Relaxed structures: PdPtTe4O10

Sheets with different numbers of layers were taken from layered PdPtTe4O10, stacked as in the bulk. Each sheet stands free in vacuum, and its atoms and in-plane lattice relaxed.

A sheet of PdPtTe4O10 (P-1), 1 layer, relaxed in rVV10:
16
Lattice="6.8151 -0.7484 0 -2.6605 5.9986 0 0 0 19.1342" pbc="T T F"
O 2.461 4.295 6.505
Te 5.443 0.174 6.672
O 3.947 0.551 7.804
O 0.157 1.02 7.804
Te 2.678 2.728 8.012
O 4.326 3.49 8.547
O 1.427 3.689 9.253
Pd 3.408 -0.374 9.567
Pt 0 0 9.567
O 2.728 1.561 9.881
O -0.172 1.76 10.588
Te 1.476 2.523 11.122
O 3.997 4.23 11.331
O 0.208 4.699 11.331
Te -1.288 5.076 12.462
O 1.693 0.955 12.629

A sheet of PdPtTe4O10 (P-1), 2 layers, relaxed in rVV10:
32
Lattice="7.4877 -0.268 0 -2.4649 6.195 0 0 0 24.1754" pbc="T T F"
O 3.127 4.846 6.586
Te 5.919 0.543 6.72
O 0.053 0.81 7.704
O 4.516 1.01 7.92
Te 3.236 3.359 8.097
O 4.859 4.018 8.859
O 1.841 4.249 9.144
Pd 3.654 0.004 9.506
Pt 0.051 0.003 9.56
O 3.038 1.988 9.88
O 0.091 1.955 10.194
Te 1.586 2.828 11.037
O 0.427 5.195 11.124
O 5.16 5.141 11.48
Te 5.503 2.471 11.561
O 5.26 0.581 11.794
O 2.004 1.402 12.382
Te -0.703 5.707 12.614
O -0.361 3.037 12.696
O 4.373 2.983 13.052
Te 3.213 5.35 13.138
O 7.173 0.028 13.981
O 4.226 -0.005 14.295
Pt -0.275 2.248 14.615
Pd 3.611 1.979 14.669
O 2.958 3.929 15.031
O -0.059 4.16 15.316
Te 1.564 4.818 16.078
O 2.749 0.973 16.255
O -0.277 1.441 16.472
Te 1.345 1.44 17.456
O 1.672 3.332 17.589
